Relaxed structures: Pt3TeSe5

The amount of P in Pt3TeSe5 was varied, by putting it in place of one Se atom (site 3 of 5) in cells of 36 and 9 atoms. In each cell the atoms and the lattice relaxed.

Pt3TeSe5 (P3m1), relaxed in r2SCAN+rVV10 (VASP):
{"group": "P3m1", "cell": {"a": 3.791, "c": 15.719}, "sites": [["Pt", "1b", "1/3", "2/3", 0.3459], ["Pt", "1b", "1/3", "2/3", 0.6671], ["Pt", "1b", "1/3", "2/3", 0.99], ["Se", "1a", 0, 0, 0.5863], ["Se", "1a", 0, 0, 0.9089], ["Se", "1c", "2/3", "1/3", 0.0709], ["Se", "1c", "2/3", "1/3", 0.4296], ["Se", "1c", "2/3", "1/3", 0.7479], ["Te", "1a", 0, 0, 0.2534]]}

P substituting for Se (site 3 of 5) in Pt3TeSe5 (P3m1), 5% P, relaxed in r2SCAN+D3(BJ) (VASP):
{"group": "P3m1", "cell": {"a": 7.567, "c": 15.446}, "sites": [["P", "1a", 0, 0, 0.4213], ["Pt", "1b", "1/3", "2/3", 0.349], ["Pt", "1b", "1/3", "2/3", 0.663], ["Pt", "1b", "1/3", "2/3", 0.9903], ["Pt", "3d", 0.3288, 0.1644, 0.3502], ["Pt", "3d", 0.333, 0.1665, 0.6646], ["Pt", "3d", 0.3334, 0.1667, 0.9911], ["Se", "1a", 0, 0, 0.073], ["Se", "1a", 0, 0, 0.7465], ["Se", "1c", "2/3", "1/3", 0.5834], ["Se", "1c", "2/3", "1/3", 0.9087], ["Se", "3d", 0.0001, 0.5, 0.4334], ["Se", "3d", 0.0005, 0.5003, 0.0731], ["Se", "3d", 0.0014, 0.5007, 0.7459], ["Se", "3d", 0.1649, 0.3299, 0.5817], ["Se", "3d", 0.1663, 0.3327, 0.9086], ["Te", "1c", "2/3", "1/3", 0.2491], ["Te", "3d", 0.1654, 0.3309, 0.2566]]}

P substituting for Se (site 3 of 5) in Pt3TeSe5 (P3m1), 5% P, relaxed in PBE+D3(BJ) (VASP):
{"group": "P3m1", "cell": {"a": 7.63, "c": 14.477}, "sites": [["P", "1a", 0, 0, 0.4216], ["Pt", "1b", "1/3", "2/3", 0.3434], ["Pt", "1b", "1/3", "2/3", 0.6653], ["Pt", "1b", "1/3", "2/3", 0.9943], ["Pt", "3d", 0.328, 0.164, 0.3448], ["Pt", "3d", 0.333, 0.1665, 0.6671], ["Pt", "3d", 0.3333, 0.1667, 0.9941], ["Se", "1a", 0, 0, 0.0805], ["Se", "1a", 0, 0, 0.7538], ["Se", "1c", "2/3", "1/3", 0.5809], ["Se", "1c", "2/3", "1/3", 0.9064], ["Se", "3d", 0.0001, 0.5001, 0.4331], ["Se", "3d", 0.0014, 0.5007, 0.7529], ["Se", "3d", 0.1646, 0.3292, 0.5791], ["Se", "3d", 0.1667, 0.3335, 0.9068], ["Se", "3d", 0.5005, 0.0009, 0.081], ["Te", "1c", "2/3", "1/3", 0.2411], ["Te", "3d", 0.1659, 0.3317, 0.2454]]}

P substituting for Se (site 3 of 5) in Pt3TeSe5 (P3m1), 5% P, relaxed in rev-vdW-DF2 (CP2K):
{"group": "P3m1", "cell": {"a": 7.664, "c": 15.404}, "sites": [["P", "1a", 0, 0, 0.4211], ["Pt", "1b", "1/3", "2/3", 0.3485], ["Pt", "1b", "1/3", "2/3", 0.6649], ["Pt", "1b", "1/3", "2/3", 0.9904], ["Pt", "3d", 0.3281, 0.1641, 0.3499], ["Pt", "3d", 0.3331, 0.1666, 0.6664], ["Pt", "3d", 0.3333, 0.1667, 0.9907], ["Se", "1a", 0, 0, 0.0739], ["Se", "1a", 0, 0, 0.7498], ["Se", "1c", "2/3", "1/3", 0.5834], ["Se", "1c", "2/3", "1/3", 0.9067], ["Se", "3d", 0.0003, 0.5001, 0.434], ["Se", "3d", 0.0013, 0.5006, 0.7491], ["Se", "3d", 0.165, 0.3301, 0.5818], ["Se", "3d", 0.1666, 0.3331, 0.9068], ["Se", "3d", 0.5, 0.0001, 0.0741], ["Te", "1c", "2/3", "1/3", 0.2466], ["Te", "3d", 0.1659, 0.3318, 0.2521]]}

P substituting for Se (site 3 of 5) in Pt3TeSe5 (P3m1), 20% P, relaxed in r2SCAN+D3(BJ) (VASP) (doubtful):
9
Lattice="3.7453 0 0 -1.8726 3.2435 0 0 0 15.3569" pbc="T T T"
Se 1.873 1.081 1.164
Te 0 0 3.967
Pt 0 2.162 5.524
P 1.873 1.081 6.606
Se 0 0 8.817
Pt 0 2.162 10.131
Se 1.873 1.081 11.406
Se 0 0 13.941
Pt 0 2.162 15.23

P substituting for Se (site 3 of 5) in Pt3TeSe5 (P3m1), 20% P, relaxed in PBE+D3(BJ) (VASP):
9
Lattice="3.7708 0 0 -1.8854 3.2656 0 0 0 14.4732" pbc="T T T"
Se 1.885 1.089 1.215
Te 0 0 3.597
Pt 0 2.177 5.122
P 1.885 1.089 6.22
Se 0 0 8.263
Pt 0 2.177 9.582
Se 1.885 1.089 10.846
Se 0 0 13.117
Pt 0 2.177 14.404

P substituting for Se (site 3 of 5) in Pt3TeSe5 (P3m1), 20% P, relaxed in r2SCAN+rVV10 (VASP):
9
Lattice="3.7448 0 0 -1.8724 3.2431 0 0 0 15.6316" pbc="T T T"
Se 1.872 1.081 1.133
Te 0 0 4.085
Pt 0 2.162 5.663
P 1.872 1.081 6.744
Se 0 0 8.991
Pt 0 2.162 10.31
Se 1.872 1.081 11.593
Se 0 0 14.173
Pt 0 2.162 15.466

P substituting for Se (site 3 of 5) in Pt3TeSe5 (P3m1), 20% P, relaxed in rev-vdW-DF2 (CP2K):
9
Lattice="3.7835 0 0 -1.8918 3.2766 0 0 0 15.4873" pbc="T T T"
Se 1.892 1.092 1.161
Te 0 0 3.957
Pt 0 2.184 5.586
P 1.892 1.092 6.68
Se 0 0 8.907
Pt 0 2.184 10.246
Se 1.892 1.092 11.544
Se 0 0 14.021
Pt 0 2.184 15.335
